Relaxed structures: CoZnO2

One point defect at a time was put into CoZnO2: Co vacancy; Zn-on-Co antisite; Co-on-Zn antisite. The perfect cell has 32 atoms. Its lattice was held, and the atoms relaxed.

CoZnO2 (Pc), spin-polarized, relaxed in PBEsol:
{"group": "Pc", "cell": {"a": 3.158, "b": 5.59, "c": 6.052, "beta": 120.97}, "sites": [["Co", "2a", 0.0099, 0.07, 0.0078], ["O", "2a", 0.1152, 0.4064, 0.1167], ["O", "2a", 0.6295, 0.0888, 0.6305], ["Zn", "2a", 0.4952, 0.4204, 0.4949]]}

A neutral Co vacancy in CoZnO2 (Pc), 32-atom cell, spin-polarized, relaxed in PBEsol:
31
Lattice="-6.3154 0 -0.0268 0.0215 5.5903 5.189 -0.0215 5.5903 -5.189" pbc="T T T"
O -6.147 6.128 -3.381
O -3.301 6.112 -3.365
Co -4.745 5.193 -2.645
Zn -6.321 7.897 -2.634
Zn -3.164 7.871 -2.622
O -4.742 5.14 -0.711
O -6.288 7.865 -0.673
O -3.18 7.861 -0.655
O -6.311 2.26 -0.644
O -3.167 2.271 -0.638
O -1.59 5.145 -0.349
Co -3.131 0.403 -0.019
Co -0.076 0.397 0.04
Zn -4.743 3.24 -0.003
Zn -1.582 3.241 -0.015
Co -3.174 6.02 -0.008
Co -0.014 6.029 -0.013
Zn -1.58 8.837 0.008
Zn -4.736 8.851 0
O -6.263 6.033 1.918
O -3.187 6.058 1.942
O -1.556 8.747 1.89
O -4.715 3.347 1.955
O -1.565 3.286 1.99
O -4.727 8.924 1.968
Co -1.581 5.163 2.483
Co -4.731 5.161 2.595
Zn -3.117 7.987 2.585
Zn -0.012 7.961 2.604
O -4.724 5.143 4.518
O -1.55 5.118 4.45

A neutral Zn-on-Co antisite in CoZnO2 (Pc), 32-atom cell, spin-polarized, relaxed in PBEsol:
32
Lattice="-6.3154 0 -0.0268 0.0215 5.5903 5.189 -0.0215 5.5903 -5.189" pbc="T T T"
O -6.319 6.091 -3.313
O -3.176 6.093 -3.295
Zn -1.595 5.148 -2.623
Co -4.753 5.184 -2.638
Zn -3.174 7.929 -2.597
Zn -0.011 7.931 -2.586
O -4.73 5.091 -0.693
O -6.317 2.289 -0.641
O -3.147 2.285 -0.623
O -1.59 5.118 -0.646
O -6.308 7.869 -0.646
O -3.163 7.859 -0.63
Co -6.311 0.407 -0.081
Co -3.162 0.401 -0.072
Co -6.293 6.001 -0.064
Zn -4.735 3.233 0.006
Zn -1.577 3.258 0.029
Co -3.191 6 -0.006
Zn -4.736 8.837 -0.003
Zn -1.583 8.822 -0.006
O -3.151 6.077 1.933
O 0.006 6.083 1.921
O -4.725 3.321 1.963
O -1.569 3.322 1.99
O -4.724 8.906 1.961
O -1.568 8.879 1.957
Co -4.748 5.188 2.537
Co -1.572 5.195 2.565
Zn -6.303 7.935 2.588
Zn -3.152 7.937 2.607
O -4.708 5.098 4.489
O -1.549 5.101 4.522

A neutral Co-on-Zn antisite in CoZnO2 (Pc), 32-atom cell, spin-polarized, relaxed in PBEsol:
32
Lattice="-6.3154 0 -0.0268 0.0215 5.5903 5.189 -0.0215 5.5903 -5.189" pbc="T T T"
O -6.307 6.055 -3.276
O -3.151 6.093 -3.29
Co -4.716 5.159 -2.665
Co -1.606 5.166 -2.634
Zn -6.325 7.929 -2.605
Zn -3.164 7.95 -2.588
O -4.732 5.1 -0.702
O -1.581 5.109 -0.674
O -6.315 2.274 -0.627
O -3.153 2.277 -0.647
O -6.312 7.867 -0.636
O -3.158 7.872 -0.628
Co -3.157 0.426 -0.053
Co -0.018 0.393 -0.019
Zn -4.734 3.243 0
Zn -1.583 3.25 0.016
Co -3.175 5.994 -0.046
Co 0 5.987 -0.04
Zn -4.738 8.839 -0.002
Zn -1.581 8.833 0.018
O -3.157 6.098 1.909
O 0.002 6.076 1.917
O -4.722 3.322 1.963
O -1.559 3.333 1.981
O -4.705 8.886 1.975
O -1.574 8.886 1.984
Co -4.745 5.207 2.549
Co -1.61 5.221 2.547
Co -3.16 7.908 2.588
Zn 0.008 7.926 2.626
O -4.713 5.109 4.506
O -1.561 5.1 4.508
